Relaxed structures: C16H24Cl2N2O4

Biaxial strain was applied to C16H24Cl2N2O4 in the (001) plane. Positive strain is tensile. The atoms and the rest of the lattice relaxed, so that the only stress is the imposed one.

C16H24Cl2N2O4 (P-1), +2% biaxial strain in the (001) plane, relaxed in r2SCAN+D3(BJ)-ATM (our DFT code):
{"group": "P-1", "cell": {"a": 5.244, "b": 8.797, "c": 10.184, "alpha": 114.87, "beta": 95.11, "gamma": 95.35}, "sites": [["C", "2i", 0.0287, 0.0945, 0.6956], ["C", "2i", 0.2288, 0.0858, 0.9211], ["C", "2i", 0.2718, 0.1976, 0.69], ["C", "2i", 0.292, 0.4637, 0.3852], ["C", "2i", 0.3396, 0.6272, 0.502], ["C", "2i", 0.4078, 0.3085, 0.8451], ["C", "2i", 0.4353, 0.3342, 0.3745], ["C", "2i", 0.467, 0.2013, 0.9262], ["Cl", "2i", 0.0343, 0.4217, 0.2478], ["H", "2i", 0.0714, 0.0889, 0.2337], ["H", "2i", 0.078, 0.9889, 0.4111], ["H", "2i", 0.0894, 0.1597, 0.9839], ["H", "2i", 0.1013, 0.8224, 0.241], ["H", "2i", 0.2135, 0.902, 0.704], ["H", "2i", 0.2171, 0.2743, 0.6344], ["H", "2i", 0.2777, 0.9969, 0.9647], ["H", "2i", 0.282, 0.3996, 0.9037], ["H", "2i", 0.3877, 0.8778, 0.1237], ["H", "2i", 0.4001, 0.1124, 0.6261], ["H", "2i", 0.4146, 0.6179, 0.1575], ["H", "2i", 0.4565, 0.7195, 0.959], ["N", "2i", 0.0974, 0.9852, 0.7685], ["O", "2i", 0.2154, 0.7443, 0.5133], ["O", "2i", 0.3971, 0.1866, 0.2735]]}

C16H24Cl2N2O4 (P-1), +2% biaxial strain in the (001) plane, other dimensions held, relaxed in HSE06+D3 (VASP):
{"group": "P-1", "cell": {"a": 5.308, "b": 8.906, "c": 10.314, "alpha": 114.97, "beta": 95.71, "gamma": 95.56}, "sites": [["C", "2i", 0.0225, 0.0939, 0.695], ["C", "2i", 0.2241, 0.0772, 0.9131], ["C", "2i", 0.263, 0.1976, 0.692], ["C", "2i", 0.2975, 0.4683, 0.3842], ["C", "2i", 0.3456, 0.6272, 0.5038], ["C", "2i", 0.4029, 0.3027, 0.8456], ["C", "2i", 0.4335, 0.3385, 0.3737], ["C", "2i", 0.4607, 0.1925, 0.9212], ["Cl", "2i", 0.0491, 0.4304, 0.2475], ["H", "2i", 0.0797, 0.0905, 0.2399], ["H", "2i", 0.0858, 0.9852, 0.4117], ["H", "2i", 0.0897, 0.1493, 0.978], ["H", "2i", 0.1044, 0.825, 0.2412], ["H", "2i", 0.1974, 0.8985, 0.6961], ["H", "2i", 0.2081, 0.2766, 0.6404], ["H", "2i", 0.2725, 0.9864, 0.9526], ["H", "2i", 0.2826, 0.3931, 0.9063], ["H", "2i", 0.3872, 0.1148, 0.6261], ["H", "2i", 0.3974, 0.8851, 0.1296], ["H", "2i", 0.4206, 0.6242, 0.1556], ["H", "2i", 0.4611, 0.7319, 0.9645], ["N", "2i", 0.0887, 0.9822, 0.7626], ["O", "2i", 0.2233, 0.7437, 0.518], ["O", "2i", 0.3895, 0.1928, 0.2727]]}

C16H24Cl2N2O4 (P-1), +2% biaxial strain in the (001) plane, other dimensions held, relaxed in rVV10 (our DFT code):
{"group": "P-1", "cell": {"a": 5.182, "b": 8.864, "c": 10.325, "alpha": 114.4, "beta": 95.15, "gamma": 95.22}, "sites": [["C", "2i", 0.0312, 0.0954, 0.695], ["C", "2i", 0.2278, 0.086, 0.921], ["C", "2i", 0.2786, 0.2005, 0.6925], ["C", "2i", 0.2932, 0.465, 0.3842], ["C", "2i", 0.3358, 0.6264, 0.5007], ["C", "2i", 0.4134, 0.3094, 0.8467], ["C", "2i", 0.4391, 0.3362, 0.3751], ["C", "2i", 0.4707, 0.2021, 0.928], ["Cl", "2i", 0.0351, 0.424, 0.2449], ["H", "2i", 0.0722, 0.9876, 0.4116], ["H", "2i", 0.074, 0.089, 0.2348], ["H", "2i", 0.0831, 0.1588, 0.9813], ["H", "2i", 0.1056, 0.824, 0.2447], ["H", "2i", 0.2205, 0.9034, 0.7071], ["H", "2i", 0.2228, 0.2783, 0.6379], ["H", "2i", 0.2758, 0.9972, 0.9651], ["H", "2i", 0.2841, 0.4, 0.9035], ["H", "2i", 0.3785, 0.8756, 0.119], ["H", "2i", 0.4047, 0.6169, 0.1544], ["H", "2i", 0.4119, 0.1177, 0.6295], ["H", "2i", 0.4552, 0.7195, 0.958], ["N", "2i", 0.0988, 0.9857, 0.7687], ["O", "2i", 0.2066, 0.7428, 0.5112], ["O", "2i", 0.4026, 0.1891, 0.2745]]}

C16H24Cl2N2O4 (P-1), +2% biaxial strain in the (001) plane, other dimensions held, relaxed in r2SCAN+D3(BJ) (our DFT code):
{"group": "P-1", "cell": {"a": 5.19, "b": 8.8, "c": 10.317, "alpha": 114.57, "beta": 95.2, "gamma": 95.14}, "sites": [["C", "2i", 0.0311, 0.0932, 0.6948], ["C", "2i", 0.2271, 0.0846, 0.919], ["C", "2i", 0.2764, 0.1978, 0.6918], ["C", "2i", 0.2922, 0.4644, 0.3857], ["C", "2i", 0.337, 0.6268, 0.5012], ["C", "2i", 0.4093, 0.3079, 0.8453], ["C", "2i", 0.4375, 0.3353, 0.3761], ["C", "2i", 0.4679, 0.2003, 0.9256], ["Cl", "2i", 0.0349, 0.4228, 0.2487], ["H", "2i", 0.0713, 0.0905, 0.2358], ["H", "2i", 0.0721, 0.9902, 0.4111], ["H", "2i", 0.0839, 0.1578, 0.9791], ["H", "2i", 0.1037, 0.8253, 0.2448], ["H", "2i", 0.2197, 0.9024, 0.7065], ["H", "2i", 0.2215, 0.2749, 0.6368], ["H", "2i", 0.2752, 0.9959, 0.9628], ["H", "2i", 0.2798, 0.3978, 0.9019], ["H", "2i", 0.3837, 0.878, 0.1222], ["H", "2i", 0.4087, 0.1142, 0.6299], ["H", "2i", 0.4114, 0.6177, 0.1556], ["H", "2i", 0.4576, 0.7212, 0.961], ["N", "2i", 0.0992, 0.9842, 0.7679], ["O", "2i", 0.2108, 0.7436, 0.512], ["O", "2i", 0.4012, 0.1884, 0.2764]]}

C16H24Cl2N2O4 (P-1), +2% biaxial strain in the (001) plane, other dimensions held, relaxed in r2SCAN+D3(BJ)-ATM (our DFT code):
{"group": "P-1", "cell": {"a": 5.244, "b": 8.798, "c": 10.341, "alpha": 114.55, "beta": 95.32, "gamma": 95.34}, "sites": [["C", "2i", 0.0291, 0.0919, 0.6944], ["C", "2i", 0.2263, 0.0827, 0.9175], ["C", "2i", 0.272, 0.1968, 0.6912], ["C", "2i", 0.2936, 0.4647, 0.386], ["C", "2i", 0.3383, 0.6267, 0.502], ["C", "2i", 0.4061, 0.3067, 0.8442], ["C", "2i", 0.4374, 0.3356, 0.3757], ["C", "2i", 0.465, 0.1985, 0.9237], ["Cl", "2i", 0.0378, 0.4232, 0.2494], ["H", "2i", 0.0722, 0.0919, 0.2362], ["H", "2i", 0.0744, 0.9915, 0.4114], ["H", "2i", 0.0858, 0.1559, 0.9781], ["H", "2i", 0.1037, 0.8269, 0.2449], ["H", "2i", 0.2144, 0.9003, 0.7047], ["H", "2i", 0.2173, 0.2741, 0.6366], ["H", "2i", 0.2742, 0.9937, 0.9608], ["H", "2i", 0.2792, 0.3966, 0.9014], ["H", "2i", 0.3894, 0.8799, 0.1249], ["H", "2i", 0.4019, 0.1132, 0.629], ["H", "2i", 0.4163, 0.6188, 0.1571], ["H", "2i", 0.459, 0.7233, 0.9632], ["N", "2i", 0.097, 0.9825, 0.7669], ["O", "2i", 0.2125, 0.7431, 0.5136], ["O", "2i", 0.4001, 0.1889, 0.276]]}
